Relaxed structures: Ni2CuSn

In Ni2CuSn, every Ni atom was replaced by Co, Pd, Ag or Au. Each began in the structure of Ni2CuSn, and the atoms and the lattice relaxed within its symmetry.

Ni2CuSn (Fm-3m), unstable to distortion according to a learned potential, relaxed in AM05 (SIESTA):
{"group": "Fm-3m", "cell": {"a": 5.906}, "sites": [["Cu", "4a", 0, 0, 0], ["Ni", "8c", 0.25, 0.25, 0.25], ["Sn", "4b", 0, 0, 0.5]]}

Co2CuSn (Fm-3m), relaxed in PBEsol (GPAW):
{"group": "Fm-3m", "cell": {"a": 5.858}, "sites": [["Co", "8c", 0.25, 0.25, 0.25], ["Cu", "4a", 0, 0, 0], ["Sn", "4b", 0, 0, 0.5]]}

Co2CuSn (Fm-3m), relaxed in LDA (VASP):
{"group": "Fm-3m", "cell": {"a": 5.8}, "sites": [["Co", "8c", 0.25, 0.25, 0.25], ["Cu", "4a", 0, 0, 0], ["Sn", "4b", 0, 0, 0.5]]}

Co2CuSn (Fm-3m), relaxed in r2SCAN+rVV10 (VASP):
{"group": "Fm-3m", "cell": {"a": 5.859}, "sites": [["Co", "8c", 0.25, 0.25, 0.25], ["Cu", "4a", 0, 0, 0], ["Sn", "4b", 0, 0, 0.5]]}

Co2CuSn (Fm-3m), relaxed in AM05 (SIESTA):
{"group": "Fm-3m", "cell": {"a": 5.872}, "sites": [["Co", "8c", 0.25, 0.25, 0.25], ["Cu", "4a", 0, 0, 0], ["Sn", "4b", 0, 0, 0.5]]}

Pd2CuSn (Fm-3m), unstable to distortion according to a learned potential, relaxed in LDA (VASP):
{"group": "Fm-3m", "cell": {"a": 6.178}, "sites": [["Cu", "4a", 0, 0, 0], ["Pd", "8c", 0.25, 0.25, 0.25], ["Sn", "4b", 0, 0, 0.5]]}

Pd2CuSn (Fm-3m), unstable to distortion according to a learned potential, relaxed in r2SCAN+rVV10 (VASP):
{"group": "Fm-3m", "cell": {"a": 6.253}, "sites": [["Cu", "4a", 0, 0, 0], ["Pd", "8c", 0.25, 0.25, 0.25], ["Sn", "4b", 0, 0, 0.5]]}

Pd2CuSn (Fm-3m), unstable to distortion according to a learned potential, relaxed in AM05 (SIESTA):
{"group": "Fm-3m", "cell": {"a": 6.234}, "sites": [["Cu", "4a", 0, 0, 0], ["Pd", "8c", 0.25, 0.25, 0.25], ["Sn", "4b", 0, 0, 0.5]]}

Ag2CuSn (Fm-3m), unstable to distortion according to a learned potential, relaxed in r2SCAN (VASP):
{"group": "Fm-3m", "cell": {"a": 6.54}, "sites": [["Ag", "8c", 0.25, 0.25, 0.25], ["Cu", "4a", 0, 0, 0], ["Sn", "4b", 0, 0, 0.5]]}

Ag2CuSn (Fm-3m), unstable to distortion according to a learned potential, relaxed in r2SCAN+rVV10 (VASP):
{"group": "Fm-3m", "cell": {"a": 6.505}, "sites": [["Ag", "8c", 0.25, 0.25, 0.25], ["Cu", "4a", 0, 0, 0], ["Sn", "4b", 0, 0, 0.5]]}

Ag2CuSn (Fm-3m), unstable to distortion according to a learned potential, relaxed in AM05 (SIESTA):
{"group": "Fm-3m", "cell": {"a": 6.494}, "sites": [["Ag", "8c", 0.25, 0.25, 0.25], ["Cu", "4a", 0, 0, 0], ["Sn", "4b", 0, 0, 0.5]]}

Au2CuSn (Fm-3m), unstable to distortion according to a learned potential, relaxed in r2SCAN (VASP):
{"group": "Fm-3m", "cell": {"a": 6.575}, "sites": [["Au", "8c", 0.25, 0.25, 0.25], ["Cu", "4a", 0, 0, 0], ["Sn", "4b", 0, 0, 0.5]]}

Au2CuSn (Fm-3m), unstable to distortion according to a learned potential, relaxed in PBEsol (GPAW):
{"group": "Fm-3m", "cell": {"a": 6.525}, "sites": [["Au", "8c", 0.25, 0.25, 0.25], ["Cu", "4a", 0, 0, 0], ["Sn", "4b", 0, 0, 0.5]]}

Au2CuSn (Fm-3m), unstable to distortion according to a learned potential, relaxed in LDA (VASP):
{"group": "Fm-3m", "cell": {"a": 6.462}, "sites": [["Au", "8c", 0.25, 0.25, 0.25], ["Cu", "4a", 0, 0, 0], ["Sn", "4b", 0, 0, 0.5]]}

Au2CuSn (Fm-3m), unstable to distortion according to a learned potential, relaxed in r2SCAN+rVV10 (VASP):
{"group": "Fm-3m", "cell": {"a": 6.545}, "sites": [["Au", "8c", 0.25, 0.25, 0.25], ["Cu", "4a", 0, 0, 0], ["Sn", "4b", 0, 0, 0.5]]}

Au2CuSn (Fm-3m), unstable to distortion according to a learned potential, relaxed in AM05 (SIESTA):
{"group": "Fm-3m", "cell": {"a": 6.535}, "sites": [["Au", "8c", 0.25, 0.25, 0.25], ["Cu", "4a", 0, 0, 0], ["Sn", "4b", 0, 0, 0.5]]}

Pd2CuSn (Fm-3m), held on the lattice of Ni2CuSn, relaxed in r2SCAN (VASP):
{"group": "Fm-3m", "cell": {"a": 5.922}, "sites": [["Cu", "4a", 0, 0, 0], ["Pd", "8c", 0.25, 0.25, 0.25], ["Sn", "4b", 0, 0, 0.5]]}

Pd2CuSn (Fm-3m), held on the lattice of Ni2CuSn, relaxed in PBEsol (GPAW):
{"group": "Fm-3m", "cell": {"a": 5.897}, "sites": [["Cu", "4a", 0, 0, 0], ["Pd", "8c", 0.25, 0.25, 0.25], ["Sn", "4b", 0, 0, 0.5]]}

Pd2CuSn (Fm-3m), held on the lattice of Ni2CuSn, relaxed in LDA (VASP):
{"group": "Fm-3m", "cell": {"a": 5.842}, "sites": [["Cu", "4a", 0, 0, 0], ["Pd", "8c", 0.25, 0.25, 0.25], ["Sn", "4b", 0, 0, 0.5]]}

Pd2CuSn (Fm-3m), held on the lattice of Ni2CuSn, relaxed in r2SCAN+rVV10 (VASP):
{"group": "Fm-3m", "cell": {"a": 5.903}, "sites": [["Cu", "4a", 0, 0, 0], ["Pd", "8c", 0.25, 0.25, 0.25], ["Sn", "4b", 0, 0, 0.5]]}

Pd2CuSn (Fm-3m), held on the lattice of Ni2CuSn, relaxed in AM05 (SIESTA):
{"group": "Fm-3m", "cell": {"a": 5.906}, "sites": [["Cu", "4a", 0, 0, 0], ["Pd", "8c", 0.25, 0.25, 0.25], ["Sn", "4b", 0, 0, 0.5]]}
